Crystal record: K3CeF6 (Fm-3m)

This crystal was derived from Cs3CeF6 (Fm-3m) by replacing Cs by K.

The geometry is from PBEsol (our DFT code, 420 eV cutoff) under symmetry constraints. Single-point runs followed with r2SCAN (our DFT code). Values from the machine-learned potential SevenNet-0 follow a separate relaxation.

Computing times, on virtual CPUs of a shared Intel Xeon (Granite Rapids) server
Method | k-points | One run
PBEsol (our DFT code) | 6×6×6 | 66 s on 1 CPU
r2SCAN (our DFT code) | 6×6×6 | 2.5 min on 1 CPU
HSEsol (our DFT code) | 3×3×3 | 1.8 min on 2 CPUs
SevenNet-0 | n/a | under 1 s on 1 CPU
One run is the wall time to compute the 10-atom cell from scratch, at fixed geometry with those k-points, plus any analysis of its bands, orbitals and charges, which differs between methods.

A machine-learned potential finds that this structure, once disturbed, distorts and gains at least 82 meV per atom. The density of states is a broadened average over interpolated bands, and can be 20% or more from the value at the Fermi level itself. Bulk K3CeF6 was computed with parallel spins. At its relaxed geometry under PBEsol, the lower of two antiparallel starts ends within 15 meV per magnetic atom, so the true order is left open. A review of the runs doubts the density of states, as the average over energy may be far from the value at the Fermi level itself, and can even change the other way.

Cubic, Fm-3m (No. 225), with a = 9.497 Å
F 24e (0, 0, 0.237)
K 4b (0, 0, 1/2), 8c (1/4, 1/4, 1/4)
Ce 4a (0, 0, 0)

At 0 K, PBEsol finds it unstable, with imaginary vibration at the zone centre (down to 108i cm⁻¹).

Property | Method and value
Band gap (eV) | PBEsol gives 0.00, r2SCAN gives 0.53
Formation energy (eV/atom) | PBEsol gives −3.122, SevenNet-0 gives −3.180
Spin moment per atom (μB) | PBEsol gives 0.09, r2SCAN gives 0.10
Volume per atom (Å³) | PBEsol gives 21.42, SevenNet-0 gives 22.48
Density of states at E_F (states/eV per atom) | PBEsol gives 0.28
Highest phonon at Γ (cm⁻¹) | PBEsol gives 459, SevenNet-0 gives 444

It has no band gap in PBEsol, and the states at the Fermi level are mainly Ce f. In GPAW, PBEsol gives a density of states at E_F of 1.08 states/eV per atom.